Relaxed structures: Zn

Hydrostatic pressure was applied to Zn. The atoms and the lattice relaxed at each pressure.

Zn (P63/mmc), at 4 GPa, relaxed in PBEsol (VASP):
{"group": "P6_3/mmc", "cell": {"a": 2.565, "c": 4.818}, "sites": [["Zn", "2c", "1/3", "2/3", 0.25]]}

Zn (P63/mmc), at 4 GPa, relaxed in PBE (GPAW):
{"group": "P6_3/mmc", "cell": {"a": 2.598, "c": 4.96}, "sites": [["Zn", "2c", "1/3", "2/3", 0.25]]}

Zn (P63/mmc), at 4 GPa, relaxed in r2SCAN (GPAW):
{"group": "P6_3/mmc", "cell": {"a": 2.566, "c": 4.88}, "sites": [["Zn", "2c", "1/3", "2/3", 0.25]]}

Zn (P63/mmc), at 8 GPa, relaxed in PBEsol (VASP):
{"group": "P6_3/mmc", "cell": {"a": 2.545, "c": 4.723}, "sites": [["Zn", "2c", "1/3", "2/3", 0.25]]}

Zn (P63/mmc), at 8 GPa, relaxed in PBE (GPAW):
{"group": "P6_3/mmc", "cell": {"a": 2.579, "c": 4.814}, "sites": [["Zn", "2c", "1/3", "2/3", 0.25]]}

Zn (P63/mmc), at 8 GPa, relaxed in r2SCAN (GPAW):
{"group": "P6_3/mmc", "cell": {"a": 2.547, "c": 4.769}, "sites": [["Zn", "2c", "1/3", "2/3", 0.25]]}

Zn (P63/mmc), at 12 GPa, relaxed in PBEsol (VASP):
{"group": "P6_3/mmc", "cell": {"a": 2.526, "c": 4.653}, "sites": [["Zn", "2c", "1/3", "2/3", 0.25]]}

Zn (P63/mmc), at 12 GPa, relaxed in PBE (GPAW):
{"group": "P6_3/mmc", "cell": {"a": 2.559, "c": 4.728}, "sites": [["Zn", "2c", "1/3", "2/3", 0.25]]}

Zn (P63/mmc), at 12 GPa, relaxed in r2SCAN (GPAW):
{"group": "P6_3/mmc", "cell": {"a": 2.528, "c": 4.692}, "sites": [["Zn", "2c", "1/3", "2/3", 0.25]]}
